Relaxed structures: Nb4VSn2

Films of Nb4VSn2 were cut with (0001) or (10-11) faces. Each has the bulk's composition, and bare surfaces. Indices refer to the conventional cell of the ordered crystal (R-3m). The in-plane lattice was held at the bulk's, and all atoms relaxed.

Nb4VSn2 (R-3m), spin-polarized, relaxed in PBEsol:
{"group": "R-3m", "cell": {"a": 4.697, "c": 19.708}, "sites": [["Nb", "6c", 0, 0, 0.1335], ["Nb", "6c", 0, 0, 0.431], ["Sn", "6c", 0, 0, 0.2798], ["V", "3a", 0, 0, 0]]}

The (0001) surface of Nb4VSn2 (R-3m), 13.1 Å film, spin-polarized, relaxed in r2SCAN:
14
Lattice="4.7325 0 0 -2.3663 4.0985 0 0 0 24.8312" pbc="T T F"
Nb 2.366 1.366 6.473
Sn 0 0 7.034
Nb 0 2.732 7.588
V 2.366 1.366 8.911
Sn 0 2.732 10.295
Nb 0 0 11.01
Nb 2.366 1.366 11.748
Nb 0 2.732 13.084
Nb 0 0 13.821
Sn 2.366 1.366 14.536
V 0 2.732 15.921
Nb 2.366 1.366 17.243
Sn 0 0 17.797
Nb 0 2.732 18.358

The (0001) surface of Nb4VSn2 (R-3m), 13.1 Å film, spin-polarized, relaxed in PBEsol:
14
Lattice="4.6973 0 0 -2.3487 4.068 0 0 0 24.8312" pbc="T T F"
Nb 2.349 1.356 6.59
Sn 0 0 7.206
Nb 0 2.712 7.675
V 2.349 1.356 8.957
Sn 0 2.712 10.342
Nb 0 0 11.032
Nb 2.349 1.356 11.731
Nb 0 2.712 13.1
Nb 0 0 13.799
Sn 2.349 1.356 14.489
V 0 2.712 15.874
Nb 2.349 1.356 17.156
Sn 0 0 17.625
Nb 0 2.712 18.241

The (10-11) surface of Nb4VSn2 (R-3m), 8.0 Å film, spin-polarized, relaxed in r2SCAN:
14
Lattice="7.2191 0.0205 0 -1.5639 4.4666 0 0 0 20.418" pbc="T T F"
Nb 3.575 3.759 6.736
Sn 0.611 0.214 6.941
Nb 3.146 1.101 7.812
V 5.599 1.96 8.101
Nb 0.995 2.856 8.668
Sn 3.606 3.77 9.478
Nb 0.804 0.281 9.863
Nb 3.266 1.144 10.555
Sn 6.119 2.142 10.94
Nb 1.51 3.036 11.75
V 4.126 3.952 12.317
Nb 0.924 0.323 12.606
Sn 3.459 1.211 13.477
Nb 6.149 2.153 13.682

The (10-11) surface of Nb4VSn2 (R-3m), 8.0 Å film, spin-polarized, relaxed in PBEsol:
14
Lattice="7.1072 0 0 -1.5523 4.4334 0 0 0 20.418" pbc="T T F"
Nb 3.485 3.709 6.777
Sn 0.581 0.203 6.981
Nb 3.179 1.113 7.836
V 5.508 1.928 8.131
Nb 0.957 2.824 8.659
Sn 3.562 3.735 9.495
Nb 0.785 0.275 9.857
Nb 3.217 1.126 10.561
Sn 5.996 2.099 10.923
Nb 1.493 3.011 11.759
V 4.05 3.906 12.287
Nb 0.823 0.288 12.582
Sn 3.422 1.198 13.437
Nb 6.072 2.126 13.641
